Relaxed structures: FeS

In a sheet of FeS, a fraction x of the S atoms was replaced by Se. Every composition used one cell of 8 atoms with 4 of these sites, and the atoms and the in-plane lattice relaxed.

A sheet of FeS, relaxed in PBEsol (VASP):
8
Lattice="-3.5434 3.5434 0 -3.5434 -3.5434 0 0 0 15.4285" pbc="T T F"
S -3.543 -1.772 6.503
S -3.543 1.772 6.503
Fe -1.772 -1.772 7.714
Fe -3.543 0 7.714
Fe 0 0 7.714
Fe -1.772 1.772 7.714
S -5.315 0 8.926
S -1.772 0 8.926

A sheet of Fe4SeS3, relaxed in PBEsol (VASP):
8
Lattice="-3.5653 3.5653 0 -3.5653 -3.5653 0 0 0 15.493" pbc="T T F"
S -3.565 -1.783 6.529
S -3.565 1.783 6.529
Fe -1.783 -1.769 7.715
Fe -3.552 0 7.715
Fe -0.014 0 7.715
Fe -1.783 1.769 7.715
S -1.783 0 8.929
Se -5.348 0 9.126

A sheet of Fe2SeS, relaxed in PBEsol (VASP):
8
Lattice="-3.5817 3.5817 0 -3.5842 -3.5842 0 0 0 15.5327" pbc="T T F"
Se -3.584 -1.793 6.373
S -3.582 1.79 6.573
Fe -1.777 -1.777 7.766
Fe -3.568 0.014 7.766
Fe -0.015 -0.015 7.766
Fe -1.806 1.776 7.766
S -1.791 -0.001 8.96
Se -5.374 -0.002 9.159

A sheet of Fe4Se3S, relaxed in PBEsol (VASP) (doubtful):
8
Lattice="-3.6044 3.6044 0 -3.6044 -3.6044 0 0 0 15.5724" pbc="T T F"
Se -3.604 -1.802 6.383
S -3.604 1.802 6.585
Fe -3.604 0.017 7.755
Fe -5.389 1.802 7.755
Fe -1.819 1.802 7.755
Fe -3.604 3.587 7.755
Se -5.407 0 9.151
Se -1.802 0 9.151

A sheet of FeSe, relaxed in PBEsol (VASP):
8
Lattice="-3.6202 3.6202 0 -3.6202 -3.6202 0 0 0 15.6121" pbc="T T F"
Se -3.62 -1.81 6.425
Se -3.62 1.81 6.425
Fe -1.81 -1.81 7.806
Fe -3.62 0 7.806
Fe 0 0 7.806
Fe -1.81 1.81 7.806
Se -5.43 0 9.187
Se -1.81 0 9.187
